Relaxed structures: SnCSe4

In SnCSe4, every Sn atom was replaced by Ge or Hf. Each began in the structure of SnCSe4, and the atoms and the lattice relaxed within its symmetry.

GeCSe4 (C2/m), held on the lattice of SnCSe4, relaxed in PBEsol:
{"group": "C2/m", "cell": {"a": 10.706, "b": 6.354, "c": 8.526, "beta": 99.29}, "sites": [["C", "4i", 0.1555, 0, 0.223], ["Ge", "4i", 0.1932, 0, 0.8403], ["Se", "2a", 0, 0, 0], ["Se", "2c", 0, 0, 0.5], ["Se", "4i", 0.1907, 0.5, 0.8698], ["Se", "8j", 0.132, 0.2503, 0.3364]]}
